Hexagonal Mg4TeSe3 from first principles

Mg4TeSe3 was modelled from MgTe (P63mc) by replacing 75% of the Te by Se in an ordered pattern.

How was it computed?
We optimised the atoms and lattice with plane-wave r2SCAN in VASP, keeping the symmetry. We then ran G0W0@r2SCAN (VASP) on the result.

Computing times, on virtual CPUs of a shared AMD EPYC server
Method | k-points | One run
r2SCAN (VASP) | 3×3×3 | 3.2 min on 2 CPUs
MS2 (VASP) | 3×3×3 | 3.6 min on 1 CPU
PBE0 (VASP) | 2×2×2 | 6.2 min on 1 CPU
HSE06 (VASP) | 2×2×2 | 6.6 min on 1 CPU
G0W0@r2SCAN (VASP) | 2×2×2 | 5.5 min on 16 CPUs
evGW@r2SCAN (VASP) | 2×1×1 | 6.8 min on 8 CPUs
One run is the wall time to compute the 16-atom cell from scratch, at fixed geometry with those k-points, plus any analysis of its bands, orbitals and charges, which differs between methods.

The G0W0@r2SCAN gap is rough, as its basis and k-mesh aren't fully converged. Spin-orbit coupling is left out of the properties listed below, though the crystal holds Te. For the thermal conductivity, force constants were fitted to randomly displaced supercells, with k-meshes of their own, for the phonons' Boltzmann equation with three-phonon, four-phonon and isotope scattering. The crystal is perfect, ordered and at its 0 K volume, and conduction and scattering by electrons are left out. With r2SCAN or PBEsol, half of about 90 measured crystals came within a fifth and nine in ten within a factor of 2, not counting the softest and most anharmonic, for which no value is given. Where no program gave Born charges under r2SCAN, PBEsol's were used, which in eleven tests changed a value by up to 4%. A random alloy can conduct several times less than an ordered one, and tens of times less if its masses differ widely. A learned potential lacks long-range dipole forces, and is typically 10 to 25% from DFT.

Where are the atoms?
The crystal is hexagonal (P63mc). Its primitive cell in fractional coordinates:
a, b, c = 6.959, 8.611, 8.611 Å; α, β, γ = 120°, 90°, 90°
Mg 0.0042 0.1588 0.3412
Mg 0.0042 0.1588 0.8176
Mg 0.0042 0.6824 0.3412
Mg 0.9709 0.6667 0.8333
Mg 0.4709 0.3333 0.1667
Mg 0.5042 0.3176 0.6588
Mg 0.5042 0.8412 0.1824
Mg 0.5042 0.8412 0.6588
Se 0.3748 0.1646 0.3354
Se 0.3748 0.1646 0.8293
Se 0.3748 0.6707 0.3354
Se 0.8748 0.3293 0.6646
Se 0.8748 0.8354 0.1707
Se 0.8748 0.8354 0.6646
Te 0.3722 0.6667 0.8333
Te 0.8722 0.3333 0.1667

What does the calculation predict?
Property | Method and value
Band gap (eV) | r2SCAN gives 3.13, G0W0@r2SCAN gives 4.04
Formation energy (eV/atom) | r2SCAN gives −1.360
Volume per atom (Å³) | r2SCAN gives 27.93
Mean lattice thermal conductivity at 300 K (W/(m K)) | r2SCAN gives 10.9

In r2SCAN the gap is direct in this ordered cell; the valence edge is mainly Se p and Te p; the conduction edge is mainly Se s and Mg s. evGW@r2SCAN tends to overestimate gaps. The self-consistent evGW@r2SCAN in the program VASP gives a band gap of 4.08 eV. PBEsol in the program VASP disagrees on the mean lattice thermal conductivity at 300 K, giving 6.8 W/(m K).

What is known of its stability?
At 0 K, r2SCAN finds no imaginary vibration at the zone centre. Its r2SCAN energy of mixing from MgTe and MgSe in the P63mc structure is +11 meV/atom.